Crystal record: YPdHg (P-62m)

This crystal was derived from YPdTl (P-62m) by replacing Tl by Hg.

Method
Structure relaxed by r2SCAN in the program VASP. Relaxed separately: PBEsol (VASP) and the machine-learned potential PET-MAD-S 1.6.

Computing times, on virtual CPUs of a shared Intel Xeon server
Method | k-points | One run
r2SCAN (VASP) | 5×5×9 | not given
r2SCAN (GPAW) | 5×5×9 | 12 min on 8 CPUs
PBEsol (VASP) | 5×5×9 | not given
SCAN (VASP) | 5×5×9 | not given
TM (VASP) | 5×5×9 | not given
PET-MAD-S 1.6 | n/a | under 1 s on 1 CPU
One run is the wall time to compute the 9-atom cell from scratch, at fixed geometry with those k-points, plus any analysis of its bands, orbitals and charges, which differs between methods.

The density of states is a broadened average over interpolated bands, and can be 20% or more from the value at the Fermi level itself.

Structure
The crystal is hexagonal (P-62m). Its primitive cell in POSCAR format:
YPdHg
1.0
7.756 0 0
-3.878 6.7169 0
0 0 3.71
Y Pd Hg
3 3 3
Direct
0 0.6071 0
0.6071 0 0
0.3929 0.3929 0
0 0 0
0.6667 0.3333 0.5
0.3333 0.6667 0.5
0 0.2734 0.5
0.2734 0 0.5
0.7266 0.7266 0.5

Properties
Method | Formation energy (eV/atom) | Volume per atom (Å³) | Bulk modulus (GPa) | Density of states at E_F (states/eV per atom)
r2SCAN | −0.774 | 21.48 | n/a | 0.65
PBEsol | −0.768 | 20.79 | n/a | 0.68
PET-MAD-S 1.6 | −0.783 | 21.42 | 86 | n/a

It has no band gap in r2SCAN.

Stability
At 0 K, PET-MAD-S 1.6 finds no imaginary vibration in a supercell of 18 atoms.